Relaxed structures: LiNbO2

Biaxial strain was applied to LiNbO2 in the (10-10) plane. Positive strain is tensile. The atoms and the rest of the lattice relaxed, so that the only stress is the imposed one.

LiNbO2 (P63/mmc), relaxed in SOGGA (VASP):
{"group": "P6_3/mmc", "cell": {"a": 2.884, "c": 10.357}, "sites": [["Li", "2a", 0, 0, 0], ["Nb", "2c", "1/3", "2/3", 0.25], ["O", "4f", "1/3", "2/3", 0.6231]]}

LiNbO2 (P63/mmc), -2% biaxial strain in the (10-10) plane, relaxed in r2SCAN (our DFT code):
{"group": "Cmcm", "cell": {"a": 2.845, "b": 5.067, "c": 10.227}, "sites": [["Li", "4a", 0, 0, 0], ["Nb", "4c", 0, 0.3307, 0.75], ["O", "8f", 0, 0.3364, 0.121]]}

LiNbO2 (P63/mmc), -2% biaxial strain in the (10-10) plane, relaxed in PBEsol (our DFT code):
{"group": "Cmcm", "cell": {"a": 2.834, "b": 5.048, "c": 10.185}, "sites": [["Li", "4a", 0, 0, 0], ["Nb", "4c", 0, 0.3313, 0.75], ["O", "8f", 0, 0.3361, 0.1212]]}

LiNbO2 (P63/mmc), -2% biaxial strain in the (10-10) plane, relaxed in SOGGA (VASP):
{"group": "Cmcm", "cell": {"a": 2.827, "b": 5.034, "c": 10.149}, "sites": [["Li", "4a", 0, 0, 0], ["Nb", "4c", 0, 0.3318, 0.75], ["O", "8f", 0, 0.3355, 0.1209]]}

LiNbO2 (P63/mmc), -2% biaxial strain in the (10-10) plane, relaxed in HISS (our DFT code):
{"group": "Cmcm", "cell": {"a": 2.827, "b": 5.035, "c": 10.181}, "sites": [["Li", "4a", 0, 0, 0], ["Nb", "4c", 0, 0.3304, 0.75], ["O", "8f", 0, 0.3368, 0.1223]]}

LiNbO2 (P63/mmc), -2% biaxial strain in the (10-10) plane, relaxed in HSE06 (our DFT code):
{"group": "Cmcm", "cell": {"a": 2.833, "b": 5.046, "c": 10.206}, "sites": [["Li", "4a", 0, 0, 0], ["Nb", "4c", 0, 0.3303, 0.75], ["O", "8f", 0, 0.3369, 0.122]]}

LiNbO2 (P63/mmc), -1% biaxial strain in the (10-10) plane, relaxed in r2SCAN (our DFT code):
{"group": "Cmcm", "cell": {"a": 2.874, "b": 5.047, "c": 10.332}, "sites": [["Li", "4a", 0, 0, 0], ["Nb", "4c", 0, 0.3318, 0.75], ["O", "8f", 0, 0.3351, 0.1221]]}

LiNbO2 (P63/mmc), -1% biaxial strain in the (10-10) plane, relaxed in PBEsol (our DFT code):
{"group": "Cmcm", "cell": {"a": 2.863, "b": 5.028, "c": 10.288}, "sites": [["Li", "4a", 0, 0, 0], ["Nb", "4c", 0, 0.3321, 0.75], ["O", "8f", 0, 0.3349, 0.1223]]}

LiNbO2 (P63/mmc), -1% biaxial strain in the (10-10) plane, relaxed in SOGGA (VASP):
{"group": "Cmcm", "cell": {"a": 2.855, "b": 5.014, "c": 10.253}, "sites": [["Li", "4a", 0, 0, 0], ["Nb", "4c", 0, 0.3323, 0.75], ["O", "8f", 0, 0.3346, 0.122]]}

LiNbO2 (P63/mmc), -1% biaxial strain in the (10-10) plane, relaxed in HISS (our DFT code):
{"group": "Cmcm", "cell": {"a": 2.856, "b": 5.015, "c": 10.285}, "sites": [["Li", "4a", 0, 0, 0], ["Nb", "4c", 0, 0.3317, 0.75], ["O", "8f", 0, 0.3352, 0.1234]]}

LiNbO2 (P63/mmc), -1% biaxial strain in the (10-10) plane, relaxed in HSE06 (our DFT code):
{"group": "Cmcm", "cell": {"a": 2.862, "b": 5.026, "c": 10.31}, "sites": [["Li", "4a", 0, 0, 0], ["Nb", "4c", 0, 0.3316, 0.75], ["O", "8f", 0, 0.3353, 0.123]]}

LiNbO2 (P63/mmc), +1% biaxial strain in the (10-10) plane, relaxed in r2SCAN (our DFT code):
{"group": "Cmcm", "cell": {"a": 2.932, "b": 5.011, "c": 10.54}, "sites": [["Li", "4a", 0, 0, 0], ["Nb", "4c", 0, 0.3354, 0.75], ["O", "8f", 0, 0.3312, 0.1243]]}

LiNbO2 (P63/mmc), +1% biaxial strain in the (10-10) plane, relaxed in PBEsol (our DFT code):
{"group": "Cmcm", "cell": {"a": 2.921, "b": 4.991, "c": 10.496}, "sites": [["Li", "4a", 0, 0, 0], ["Nb", "4c", 0, 0.3351, 0.75], ["O", "8f", 0, 0.3313, 0.1245]]}

LiNbO2 (P63/mmc), +1% biaxial strain in the (10-10) plane, relaxed in SOGGA (VASP):
{"group": "Cmcm", "cell": {"a": 2.913, "b": 4.978, "c": 10.46}, "sites": [["Li", "4a", 0, 0, 0], ["Nb", "4c", 0, 0.3348, 0.75], ["O", "8f", 0, 0.3316, 0.1242]]}

LiNbO2 (P63/mmc), +1% biaxial strain in the (10-10) plane, relaxed in HISS (our DFT code):
{"group": "Cmcm", "cell": {"a": 2.913, "b": 4.979, "c": 10.492}, "sites": [["Li", "4a", 0, 0, 0], ["Nb", "4c", 0, 0.3356, 0.75], ["O", "8f", 0, 0.3309, 0.1256]]}

LiNbO2 (P63/mmc), +1% biaxial strain in the (10-10) plane, relaxed in HSE06 (our DFT code):
{"group": "Cmcm", "cell": {"a": 2.92, "b": 4.989, "c": 10.518}, "sites": [["Li", "4a", 0, 0, 0], ["Nb", "4c", 0, 0.3357, 0.75], ["O", "8f", 0, 0.3308, 0.1252]]}

LiNbO2 (P63/mmc), +2% biaxial strain in the (10-10) plane, relaxed in r2SCAN (our DFT code):
{"group": "Cmcm", "cell": {"a": 2.961, "b": 4.994, "c": 10.645}, "sites": [["Li", "4a", 0, 0, 0], ["Nb", "4c", 0, 0.338, 0.75], ["O", "8f", 0, 0.3285, 0.1254]]}

LiNbO2 (P63/mmc), +2% biaxial strain in the (10-10) plane, relaxed in PBEsol (our DFT code):
{"group": "Cmcm", "cell": {"a": 2.95, "b": 4.974, "c": 10.6}, "sites": [["Li", "4a", 0, 0, 0], ["Nb", "4c", 0, 0.3374, 0.75], ["O", "8f", 0, 0.3288, 0.1256]]}

LiNbO2 (P63/mmc), +2% biaxial strain in the (10-10) plane, relaxed in SOGGA (VASP):
{"group": "Cmcm", "cell": {"a": 2.942, "b": 4.96, "c": 10.564}, "sites": [["Li", "4a", 0, 0, 0], ["Nb", "4c", 0, 0.3366, 0.75], ["O", "8f", 0, 0.3296, 0.1253]]}

LiNbO2 (P63/mmc), +2% biaxial strain in the (10-10) plane, relaxed in LDA (Quantum ESPRESSO):
{"group": "Cmcm", "cell": {"a": 2.929, "b": 4.938, "c": 10.437}, "sites": [["Li", "4a", 0, 0, 0], ["Nb", "4c", 0, 0.3372, 0.75], ["O", "8f", 0, 0.3289, 0.1244]]}

LiNbO2 (P63/mmc), +2% biaxial strain in the (10-10) plane, relaxed in r2SCAN+D3(BJ)-ATM (our DFT code):
{"group": "Cmcm", "cell": {"a": 2.954, "b": 4.982, "c": 10.587}, "sites": [["Li", "4a", 0, 0, 0], ["Nb", "4c", 0, 0.3375, 0.75], ["O", "8f", 0, 0.3289, 0.1247]]}

LiNbO2 (P63/mmc), +2% biaxial strain in the (10-10) plane, relaxed in HISS (our DFT code):
{"group": "Cmcm", "cell": {"a": 2.942, "b": 4.962, "c": 10.596}, "sites": [["Li", "4a", 0, 0, 0], ["Nb", "4c", 0, 0.3386, 0.75], ["O", "8f", 0, 0.3277, 0.1267]]}

LiNbO2 (P63/mmc), +2% biaxial strain in the (10-10) plane, relaxed in HSE06 (our DFT code):
{"group": "Cmcm", "cell": {"a": 2.949, "b": 4.973, "c": 10.622}, "sites": [["Li", "4a", 0, 0, 0], ["Nb", "4c", 0, 0.3388, 0.75], ["O", "8f", 0, 0.3276, 0.1263]]}

LiNbO2 (P63/mmc), +2% biaxial strain in the (10-10) plane, other dimensions held, relaxed in r2SCAN (our DFT code):
{"group": "Cmcm", "cell": {"a": 2.961, "b": 5.028, "c": 10.645}, "sites": [["Li", "4a", 0, 0, 0], ["Nb", "4c", 0, 0.3371, 0.75], ["O", "8f", 0, 0.3294, 0.1256]]}

LiNbO2 (P63/mmc), +2% biaxial strain in the (10-10) plane, other dimensions held, relaxed in PBEsol (our DFT code):
{"group": "Cmcm", "cell": {"a": 2.95, "b": 5.009, "c": 10.6}, "sites": [["Li", "4a", 0, 0, 0], ["Nb", "4c", 0, 0.3367, 0.75], ["O", "8f", 0, 0.3297, 0.1258]]}

LiNbO2 (P63/mmc), +2% biaxial strain in the (10-10) plane, other dimensions held, relaxed in SOGGA (VASP):
{"group": "Cmcm", "cell": {"a": 2.942, "b": 4.996, "c": 10.564}, "sites": [["Li", "4a", 0, 0, 0], ["Nb", "4c", 0, 0.3361, 0.75], ["O", "8f", 0, 0.3303, 0.1255]]}

LiNbO2 (P63/mmc), +2% biaxial strain in the (10-10) plane, other dimensions held, relaxed in HISS (our DFT code):
{"group": "Cmcm", "cell": {"a": 2.942, "b": 4.996, "c": 10.596}, "sites": [["Li", "4a", 0, 0, 0], ["Nb", "4c", 0, 0.3377, 0.75], ["O", "8f", 0, 0.3288, 0.1269]]}

LiNbO2 (P63/mmc), +2% biaxial strain in the (10-10) plane, other dimensions held, relaxed in HSE06 (our DFT code):
{"group": "Cmcm", "cell": {"a": 2.949, "b": 5.007, "c": 10.622}, "sites": [["Li", "4a", 0, 0, 0], ["Nb", "4c", 0, 0.3378, 0.75], ["O", "8f", 0, 0.3287, 0.1265]]}
